Mg5BeNiSe8 (Immm)

This crystal was built from Mg6NiO8 (Fm-3m) by replacing 16.7% of the Mg by Be in an ordered pattern, then replacing O by Se.

Method
We optimised the atoms and lattice with plane-wave HSE06 in our DFT code, keeping the symmetry. We then ran G0W0@HSE06 (VASP) on the result. For comparison we relaxed it with r2SCAN (our DFT code).

Computing times, on virtual CPUs of a shared AMD EPYC server
Method | k-points | One run
HSE06 (our DFT code) | 4×4×4 | 75 s on 4 CPUs
r2SCAN (our DFT code) | 4×4×4 | 76 s on 1 CPU
r2SCAN+rVV10 (our DFT code) | 4×4×4 | 30 s on 2 CPUs
TASK (VASP) | 4×4×4 | not given
PBE0 (our DFT code) | 3×3×3 | 81 s on 2 CPUs
G0W0@HSE06 (VASP) | 2×2×2 | not given
evGW@r2SCAN (VASP) | 2×2×2 | not given
One run is the wall time to compute the 15-atom cell from scratch, at fixed geometry with those k-points, plus any analysis of its bands, orbitals and charges, which differs between methods. Semilocal runs correct the energies, forces and stresses of PBE0 (our DFT code) for a coarse k-mesh, and a single run's time leaves them out.

A machine-learned potential finds that this structure, once disturbed, distorts and gains at least 16 meV per atom. The G0W0@HSE06 gap is rough, as its basis and k-mesh aren't fully converged. The properties listed below are for a state with no moment on Ni.

Structure
The crystal is orthorhombic, Immm (No. 71), with a = 7.344 Å, b = 7.655 Å, c = 10.833 Å. Its sites are Se 4j (0, 1/2, 0.2391), 4i (0, 0, 0.2243), 8n (0.251, 0.211, 0); Be 2b (1/2, 0, 0); Mg 8k (1/4, 1/4, 1/4), 2d (0, 1/2, 0); Ni 2a (0, 0, 0). Mg has 6 Se at 2.59 to 2.88 Å; Be has 6 Se at 2.44 to 2.83 Å; Ni has 6 Se at 2.43 to 2.45 Å.

Properties
Band gap (eV): HSE06 gives 0.61, G0W0@HSE06 gives 1.50, r2SCAN gives 0.16
Formation energy (eV/atom): HSE06 gives −0.978, r2SCAN gives −1.013
Volume per atom (Å³): HSE06 gives 20.30, r2SCAN gives 20.39

evGW@r2SCAN tends to overestimate gaps. The self-consistent evGW@r2SCAN in the program VASP gives a band gap of 1.60 eV.

Stability
At 0 K, PBEsol in our DFT code finds it unstable, with imaginary vibration at the zone centre (down to 172i cm⁻¹).